NaBaAgGeSe4 (I-4)

This crystal was modelled from NaBaAgSnSe4 (I-4) by replacing Sn by Ge.

How was it computed?
The geometry is from r2SCAN (our DFT code, 500 eV cutoff) under symmetry constraints. Values from the hybrid HSE06 (our DFT code), PBEsol (our DFT code) and the machine-learned potential SevenNet-0 follow a separate relaxation.

Computing times, on virtual CPUs of a shared AMD EPYC server
Method | k-points | One run
r2SCAN (our DFT code) | 7×7×7 | 3 min on 1 CPU
PBEsol (our DFT code) | 7×7×7 | 1.9 min on 1 CPU
TM (VASP) | 7×7×7 | not given
r2SCAN+rVV10 (our DFT code) | 7×7×7 | 87 s on 1 CPU
HSE06 (our DFT code) | 7×7×7 | 91 s on 12 CPUs
HISS (our DFT code) | 7×7×7 | 70 s on 12 CPUs
SevenNet-0 | n/a | under 1 s on 1 CPU
One run is the wall time to compute the 8-atom cell from scratch, at fixed geometry with those k-points, plus any analysis of its bands, orbitals and charges, which differs between methods.

Where are the atoms?
The crystal is tetragonal (I-4). Its primitive cell in POSCAR format:
NaBaAgGeSe4
1.0
-3.6658 3.6658 4.1337
3.6658 -3.6658 4.1337
3.6658 3.6658 -4.1337
Na Se Ag Ge Ba
1 4 1 1 1
Direct
0 0 0
0.7115 0.2299 0.1219
0.4104 0.2885 0.5185
0.1081 0.5896 0.8781
0.7701 0.8919 0.4815
0.5 0.5 0
0.75 0.25 0.5
0.25 0.75 0.5

Ag has 4 Se at 2.68 Å; Ge has 4 Se at 2.37 Å.

What does the calculation predict?
Property | r2SCAN | HSE06 | PBEsol | SevenNet-0
Band gap (eV) | 1.44 | 1.97 | 0.97 | n/a
Formation energy (eV/atom) | −1.075 | −1.049 | −0.898 | −0.943
Volume per atom (Å³) | 27.78 | 27.96 | 26.80 | 28.61
Bulk modulus (GPa) | n/a | n/a | n/a | 29
Harmonic-mean electron mass (m_e) | n/a | 0.232 | n/a | n/a
Harmonic-mean hole mass (m_e) | 1.08 | 0.87 | n/a | n/a

In r2SCAN the valence edge is mainly Se p. r2SCAN+rVV10 in our DFT code disagrees on the harmonic-mean electron mass, giving 0.612 m_e. The hybrid HISS in our DFT code disagrees on the harmonic-mean electron mass, giving 0.479 m_e.

What is known of its stability?
At 0 K, r2SCAN finds no imaginary vibration at the zone centre.